Magnetic moments of Ta6Co16Si7 (Fm-3m)

The starting structure is Materials Project mp-570661.

Method
VASP relaxed the atoms and the lattice in PBE, with PBE PAW potentials (Si, Co, Ta_pv), a 520 eV cutoff, Gaussian smearing of 0.1 eV and 4×4×4 k-points along the computed cell's own vectors. The spins are collinear and spin–orbit coupling is left out, so no moment has an orbital part. An atom's moment is the part within a sphere round it, so the atoms' moments needn't add up to the cell's.

Computing times, on virtual CPUs of a shared Intel Xeon server
Method | k-points | Work | Runs | Total CPU time
PBE (VASP) | 4×4×4 | 1 cell of 29 atoms, relaxed | 2 | 64 min
A total includes any relaxation, mostly from another method's geometry, and further runs for band edges, spin states, other properties or references, whose cells and meshes can differ.

The PBE formation energy is against the pure elements, each relaxed by the same method, and has no fitted corrections. In a test on known compounds, such values lay typically 0.05 eV per atom from measured enthalpies, and over 0.18 in one case of ten. It doesn't show whether the crystal is stable against other compounds.

Results
Net spin moment of the 29-atom cell: PBE gives 0.00 μB
Formation energy: PBE gives −0.581 eV/atom
Volume: PBE gives 11.98 Å³ per atom

In PBE the state given has no atom with a moment of 0.1 μB or more, and no gap or one of under 0.1 eV. Its spins started with sizes of 2.5 μB on Co. The crystal was relaxed from a start with parallel spins. No antiparallel start was tried, and one might keep its moments. The relaxation kept the symmetry of the atoms and their starting spins. Any distortions of under 0.02 Å were then averaged out.

Structure
The crystal is cubic, Fm-3m (No. 225), with a = 11.160 Å. These and the sites are of the conventional cell, and the computed one has 29 atoms.

Element | Site | Position | Spin moment in PBE (μB)
Si | 24d | 0, 1/4, 1/4 | 0.00
Si | 4a | 0, 0, 0 | 0.00
Co | 32f | 0.1186, 0.1186, 0.1186 | 0.00
Co | 32f | 0.1662, 0.1662, 0.3338 | 0.00
Ta | 24e | 0, 0, 0.2977 | 0.00